Relaxed structures: ZrOS

In ZrOS, every S atom was replaced by Se or Te. Each began in the structure of ZrOS, and the atoms and the lattice relaxed within its symmetry.

ZrOS (P4/nmm), relaxed in OFR2 (VASP):
{"group": "P4/nmm", "origin": 2, "cell": {"a": 3.582, "c": 6.34}, "sites": [["O", "2a", 0.25, 0.75, 0], ["S", "2c", 0.25, 0.25, 0.3721], ["Zr", "2c", 0.25, 0.25, 0.8032]]}

ZrOS (P4/nmm), relaxed in MN15 (VASP):
{"group": "P4/nmm", "origin": 2, "cell": {"a": 3.565, "c": 6.321}, "sites": [["O", "2a", 0.25, 0.75, 0], ["S", "2c", 0.25, 0.25, 0.3697], ["Zr", "2c", 0.25, 0.25, 0.8033]]}

ZrOSe (P4/nmm), relaxed in OFR2 (VASP):
{"group": "P4/nmm", "origin": 2, "cell": {"a": 3.658, "c": 6.608}, "sites": [["O", "2a", 0.25, 0.75, 0], ["Se", "2c", 0.25, 0.25, 0.3706], ["Zr", "2c", 0.25, 0.25, 0.8146]]}

ZrOSe (P4/nmm), relaxed in MN15 (VASP):
{"group": "P4/nmm", "origin": 2, "cell": {"a": 3.647, "c": 6.605}, "sites": [["O", "2a", 0.25, 0.75, 0], ["Se", "2c", 0.25, 0.25, 0.3678], ["Zr", "2c", 0.25, 0.25, 0.8155]]}

ZrOTe (P4/nmm), relaxed in OFR2 (VASP):
{"group": "P4/nmm", "origin": 2, "cell": {"a": 3.634, "c": 9.009}, "sites": [["O", "2a", 0.25, 0.75, 0], ["Te", "2c", 0.25, 0.25, 0.3166], ["Zr", "2c", 0.25, 0.25, 0.8668]]}

ZrOTe (P4/nmm), relaxed in MN15 (VASP):
{"group": "P4/nmm", "origin": 2, "cell": {"a": 3.633, "c": 9.005}, "sites": [["O", "2a", 0.25, 0.75, 0], ["Te", "2c", 0.25, 0.25, 0.3137], ["Zr", "2c", 0.25, 0.25, 0.8681]]}

ZrOSe (P4/nmm), held on the lattice of ZrOS, relaxed in OFR2 (VASP):
{"group": "P4/nmm", "origin": 2, "cell": {"a": 3.582, "c": 6.34}, "sites": [["O", "2a", 0.25, 0.75, 0], ["Se", "2c", 0.25, 0.25, 0.3729], ["Zr", "2c", 0.25, 0.25, 0.8101]]}

ZrOSe (P4/nmm), held on the lattice of ZrOS, relaxed in MN15 (VASP):
{"group": "P4/nmm", "origin": 2, "cell": {"a": 3.566, "c": 6.319}, "sites": [["O", "2a", 0.25, 0.75, 0], ["Se", "2c", 0.25, 0.25, 0.371], ["Zr", "2c", 0.25, 0.25, 0.8102]]}
